Relaxed structures: Fe2CoPd

Biaxial strain was applied to Fe2CoPd in the (001) plane. Positive strain is tensile. Indices refer to the conventional cell of the ordered crystal (P4/mmm). The atoms and the rest of the lattice relaxed, so that the only stress is the imposed one.

Fe2CoPd (P4/mmm), -0.5% biaxial strain in the (001) plane, spin-polarized, relaxed in PBEsol (GPAW):
{"group": "P4/mmm", "cell": {"a": 2.688, "c": 6.732}, "sites": [["Co", "1c", 0.5, 0.5, 0], ["Fe", "2g", 0, 0, 0.2248], ["Pd", "1d", 0.5, 0.5, 0.5]]}

Fe2CoPd (P4/mmm), -1% biaxial strain in the (001) plane, spin-polarized, relaxed in PBEsol (GPAW):
{"group": "P4/mmm", "cell": {"a": 2.675, "c": 6.776}, "sites": [["Co", "1c", 0.5, 0.5, 0], ["Fe", "2g", 0, 0, 0.225], ["Pd", "1d", 0.5, 0.5, 0.5]]}

Fe2CoPd (P4/mmm), -1.5% biaxial strain in the (001) plane, spin-polarized, relaxed in PBEsol (GPAW):
{"group": "P4/mmm", "cell": {"a": 2.661, "c": 6.823}, "sites": [["Co", "1c", 0.5, 0.5, 0], ["Fe", "2g", 0, 0, 0.2252], ["Pd", "1d", 0.5, 0.5, 0.5]]}

Fe2CoPd (P4/mmm), -1.5% biaxial strain in the (001) plane, other dimensions held, spin-polarized, relaxed in PBEsol (GPAW):
{"group": "P4/mmm", "cell": {"a": 2.661, "c": 6.689}, "sites": [["Co", "1c", 0.5, 0.5, 0], ["Fe", "2g", 0, 0, 0.2252], ["Pd", "1d", 0.5, 0.5, 0.5]]}
